Relaxed structures: MgLa3AlS7

In MgLa3AlS7, one S atom in 14 (site 3 of 3) was replaced by P, Cl or Se. All runs used one cell of 24 atoms, in which the atoms and the lattice relaxed.

MgLa3AlS7 (P63), relaxed in r2SCAN+rVV10:
{"group": "P6_3", "cell": {"a": 10.214, "c": 6.065}, "sites": [["Al", "2b", "1/3", "2/3", 0.591], ["La", "6c", 0.1399, 0.7642, 0.0108], ["Mg", "2a", 0, 0, 0.2267], ["S", "2b", "1/3", "2/3", 0.2259], ["S", "6c", 0.0888, 0.8535, 0.4712], ["S", "6c", 0.1017, 0.5198, 0.736]]}

P substituting for S (site 3 of 3) in MgLa3AlS7 (P63), 1 in 14, spin-polarized, relaxed in r2SCAN:
24
Lattice="0.0011 0.0215 6.0756 10.2839 -0.0595 0.0016 -5.1933 8.9246 0.0304" pbc="T T T"
S 8.352 0.751 0.185
S 1.687 1.272 0.193
S 5.387 6.792 0.227
S 1.641 4.648 1.631
S 0.28 7.975 1.608
Mg 0.002 0.009 1.678
S 5.093 2.937 1.652
P -2.072 4.959 1.719
Al -0.039 5.914 2.475
La 7.152 1.295 2.921
La 2.651 2.089 2.981
La 5.522 5.548 2.974
S -0.273 2.102 3.225
S 3.413 7.637 3.264
S -3.239 8.136 3.263
S 4.842 0.915 4.623
S 7.08 3.746 4.636
Mg 0.006 0.018 4.708
S 3.487 4.254 4.666
S -0.066 5.958 4.719
Al 5.136 2.966 5.511
La -0.425 3.34 6.016
La 2.436 6.826 6.008
La -2.042 7.701 6.049

P substituting for S (site 3 of 3) in MgLa3AlS7 (P63), 1 in 14, spin-polarized, relaxed in PBEsol:
24
Lattice="0.0038 0.0241 5.9381 10.172 -0.0785 0.0061 -5.1539 8.8103 0.0316" pbc="T T T"
S 8.226 0.749 0.128
S 1.702 1.263 0.136
S 5.302 6.651 0.176
Mg 0.004 0.014 1.598
S 1.649 4.563 1.619
S 0.255 7.886 1.601
S 5.036 2.899 1.673
P -2.118 4.836 1.692
Al -0.072 5.803 2.432
La 7.096 1.295 2.872
La 2.626 2.035 2.943
La 5.419 5.482 2.934
S -0.263 2.111 3.105
S 3.329 7.517 3.139
S -3.181 8.004 3.135
S 4.807 0.866 4.534
Mg 0.013 0.02 4.561
S 7.049 3.746 4.55
S 3.412 4.205 4.585
S -0.076 5.879 4.673
Al 5.088 2.928 5.397
La -0.399 3.294 5.913
La 2.39 6.75 5.904
La -2.05 7.558 5.96

P substituting for S (site 3 of 3) in MgLa3AlS7 (P63), 1 in 14, spin-polarized, relaxed in r2SCAN+rVV10:
24
Lattice="-0.0005 0.0185 6.0277 10.2473 -0.0642 -0.0011 -5.1791 8.8882 0.0273" pbc="T T T"
S 8.311 0.754 0.152
S 1.692 1.267 0.165
S 5.357 6.747 0.192
Mg 0.001 0.008 1.642
S 1.649 4.627 1.631
S 0.266 7.952 1.608
S 5.072 2.921 1.656
P -2.08 4.919 1.713
Al -0.044 5.884 2.457
La 7.136 1.299 2.905
La 2.646 2.063 2.968
La 5.482 5.523 2.956
S -0.267 2.099 3.177
S 3.385 7.598 3.203
S -3.222 8.088 3.206
Mg 0.007 0.014 4.649
S 4.837 0.896 4.599
S 7.063 3.752 4.617
S 3.456 4.23 4.644
S -0.072 5.929 4.694
Al 5.118 2.952 5.474
La -0.413 3.324 5.977
La 2.415 6.804 5.965
La -2.049 7.646 6.014

Cl substituting for S (site 3 of 3) in MgLa3AlS7 (P63), 1 in 14, spin-polarized, relaxed in r2SCAN:
24
Lattice="-0.0224 -0.0063 5.9797 10.3298 -0.0334 -0.0374 -5.1937 9.0157 0.0097" pbc="T T T"
S 8.342 0.695 0.035
S 1.621 1.348 0.067
S 5.509 6.873 0.07
Mg 5.118 8.963 1.531
S 1.538 4.635 1.584
S 0.313 8.038 1.587
S 5.175 3.01 1.692
Cl -1.902 5.301 1.663
Al 0.121 6.046 2.529
La 2.599 2.142 2.942
La 7.137 1.166 2.954
La 5.595 5.631 3.011
S -0.371 2.081 3.059
S 3.46 7.622 3.052
S -3.233 8.235 3.067
Mg 5.105 8.956 4.517
S 4.78 0.955 4.588
S 7.098 3.711 4.585
S 3.529 4.315 4.605
S -0.099 5.98 4.698
Al 5.146 2.998 5.465
La -0.553 3.267 5.881
La 2.516 6.811 5.931
La -2.06 7.913 5.899

Cl substituting for S (site 3 of 3) in MgLa3AlS7 (P63), 1 in 14, spin-polarized, relaxed in PBEsol:
24
Lattice="-0.0205 -0.0045 5.8808 10.2002 -0.0322 -0.0339 -5.1279 8.9018 0.0107" pbc="T T T"
S 8.209 0.706 0.018
S 1.63 1.346 0.041
S 5.434 6.754 0.052
Mg 5.052 8.852 1.492
S 1.554 4.56 1.559
Cl -1.892 5.228 1.638
S 0.311 7.975 1.56
S 5.108 2.97 1.708
Al 0.136 5.978 2.499
La 7.06 1.162 2.919
La 2.57 2.097 2.906
S -0.363 2.09 2.985
La 5.518 5.564 2.965
S 3.386 7.513 2.983
S -3.165 8.114 2.994
Mg 5.042 8.846 4.429
S 4.722 0.909 4.517
S 7.036 3.682 4.512
S 3.453 4.274 4.529
S -0.1 5.904 4.668
Al 5.079 2.961 5.38
La -0.534 3.227 5.807
La 2.481 6.743 5.84
La -2.047 7.795 5.822

Cl substituting for S (site 3 of 3) in MgLa3AlS7 (P63), 1 in 14, spin-polarized, relaxed in r2SCAN+rVV10:
24
Lattice="-0.0192 -0.0045 5.9418 10.289 -0.0322 -0.0317 -5.1723 8.9811 0.0095" pbc="T T T"
S 8.302 0.699 0.033
S 1.625 1.348 0.05
S 5.486 6.836 0.063
Mg 5.1 8.93 1.516
S 1.547 4.617 1.585
S 0.309 8.018 1.587
S 5.155 3 1.695
Cl -1.9 5.274 1.662
Al 0.124 6.025 2.521
La 7.115 1.169 2.938
La 2.593 2.129 2.93
S -0.367 2.086 3.025
La 5.573 5.61 2.992
S 3.441 7.592 3.025
S -3.208 8.198 3.033
Mg 5.089 8.925 4.483
S 4.77 0.942 4.57
S 7.081 3.708 4.566
S 3.505 4.3 4.584
S -0.102 5.957 4.686
Al 5.128 2.989 5.435
La -0.544 3.258 5.857
La 2.504 6.793 5.896
La -2.052 7.876 5.873

Se substituting for S (site 3 of 3) in MgLa3AlS7 (P63), 1 in 14, relaxed in r2SCAN:
24
Lattice="-0.0094 0.0053 6.1813 10.2582 -0.0231 -0.0159 -5.1491 8.8734 0.0157" pbc="T T T"
S 8.338 0.799 0.233
S 5.374 6.784 0.247
S 1.673 1.258 0.251
S 5.095 2.942 1.637
S 1.64 4.621 1.608
Se -1.997 5.08 1.628
S 0.298 7.964 1.6
Mg 5.105 8.85 1.744
Al 0.046 5.924 2.522
La 7.12 1.285 2.961
La 2.656 2.061 2.988
La 5.515 5.514 3.017
S -0.263 2.066 3.342
S 3.423 7.605 3.342
S -3.236 8.061 3.358
S 4.816 0.899 4.675
S 7.023 3.701 4.686
S 3.464 4.224 4.71
S 0.003 5.932 4.747
Mg 5.099 8.848 4.837
Al 5.105 2.941 5.59
La -0.43 3.33 6.032
La 2.45 6.803 6.091
La -2.016 7.626 6.065

Se substituting for S (site 3 of 3) in MgLa3AlS7 (P63), 1 in 14, relaxed in PBEsol:
24
Lattice="-0.0116 0.0046 6.0469 10.1411 -0.0276 -0.0195 -5.0944 8.7758 0.0164" pbc="T T T"
S 8.206 0.79 0.161
S 1.678 1.273 0.184
S 5.327 6.669 0.176
S 1.643 4.547 1.587
Se -2.008 5.004 1.61
S 0.294 7.905 1.579
S 5.036 2.912 1.666
Mg 5.043 8.747 1.656
Al 0.041 5.855 2.487
La 7.046 1.266 2.925
La 2.616 2.03 2.954
La 5.444 5.461 2.987
S -0.276 2.076 3.207
S 3.355 7.489 3.204
S -3.166 7.966 3.223
S 4.757 0.857 4.587
S 6.97 3.67 4.6
S 3.393 4.192 4.626
S -0.006 5.867 4.707
Mg 5.036 8.747 4.681
Al 5.044 2.906 5.489
La -0.426 3.283 5.926
La 2.424 6.729 5.989
La -2.009 7.543 5.966

Se substituting for S (site 3 of 3) in MgLa3AlS7 (P63), 1 in 14, relaxed in r2SCAN+rVV10:
24
Lattice="-0.0098 0.0047 6.1288 10.2178 -0.0239 -0.0166 -5.1296 8.8397 0.0151" pbc="T T T"
S 8.293 0.799 0.196
S 1.676 1.262 0.215
S 5.356 6.744 0.209
S 5.075 2.932 1.646
S 1.648 4.603 1.611
Se -1.997 5.045 1.632
S 0.287 7.947 1.603
Mg 5.085 8.815 1.7
Al 0.044 5.901 2.511
La 7.098 1.286 2.949
La 2.648 2.044 2.977
La 5.484 5.495 3.005
S -0.264 2.07 3.28
S 3.399 7.567 3.278
S -3.211 8.026 3.294
S 4.805 0.882 4.652
S 7.002 3.699 4.664
S 3.433 4.206 4.688
S 0 5.91 4.728
Mg 5.079 8.814 4.766
Al 5.084 2.929 5.554
La -0.421 3.316 5.991
La -2.016 7.589 6.028
La 2.437 6.784 6.052
